Computed properties of CdMnO3 (I4/mcm)

CdMnO3 was built from CaMnO3 (I4/mcm; itself made from SrTiO3 by substitution) by replacing Ca by Cd.

The geometry is from PBEsol (VASP, 520 eV cutoff) under symmetry constraints. Single-point runs followed with PBE (GPAW). Values from the machine-learned potential PET-OMat-S follow a separate relaxation.

Computing times, on virtual CPUs of a shared server
Method | k-points | One run
PBEsol (VASP) | 6×6×6 | not given
PBE (GPAW) | 6×6×6 | 3.3 min on 4 CPUs
PET-OMat-S | n/a | under 1 s on 1 CPU
One run is the wall time to compute the 10-atom cell from scratch, at fixed geometry with those k-points, plus any analysis of its bands, orbitals and charges, which differs between methods.

A machine-learned potential finds that this structure, once disturbed, distorts and gains at least 46 meV per atom. The formation energy's elemental references include antiferromagnetic fcc Mn. Bulk CdMnO3 was computed with one antiparallel order, which can lower its symmetry. At its relaxed geometry under PBEsol, the parallel order ends about 65 meV per magnetic atom higher, and no other order was tried.

Property | Method and value
Band gap (eV) | PBEsol gives 0.23, PBE gives 0.38
Formation energy (eV/atom) | PBEsol gives −1.432
Volume per atom (Å³) | PBEsol gives 10.14, PET-OMat-S gives 10.87

The PBEsol gap is so narrow that the bands may be crossed or inverted.

At 0 K, PET-OMat-S finds it unstable, with imaginary vibration at the zone centre (down to 179i cm⁻¹).

data_CdMnO3
_symmetry_space_group_name_H-M 'I4/mcm'
_symmetry_Int_Tables_number 140
_cell_length_a 5.228
_cell_length_b 5.228
_cell_length_c 7.416
_cell_angle_alpha 90
_cell_angle_beta 90
_cell_angle_gamma 90
loop_
_atom_site_label
_atom_site_fract_x
_atom_site_fract_y
_atom_site_fract_z
O1 0.1833 0.3167 0
O2 0 0 0.25
Cd1 0 0.5 0.25
Mn1 0 0 0

Mn has 6 O at 1.85 to 1.91 Å; Cd has 8 O at 2.30 to 2.61 Å.